Relaxed structures: SrTiO3

In SrTiO3, every Ti atom was replaced by Zr, Sn or Hf. Each began in the structure of SrTiO3, and the atoms and the lattice relaxed within its symmetry.

SrSnO3 (R-3m), held on the lattice of SrTiO3, relaxed in PBEsol (VASP):
{"group": "R-3m", "cell": {"a": 5.511, "c": 6.754}, "sites": [["O", "9d", 0, 0.5, 0.5], ["Sn", "3a", 0, 0, 0], ["Sr", "3b", 0, 0, 0.5]]}
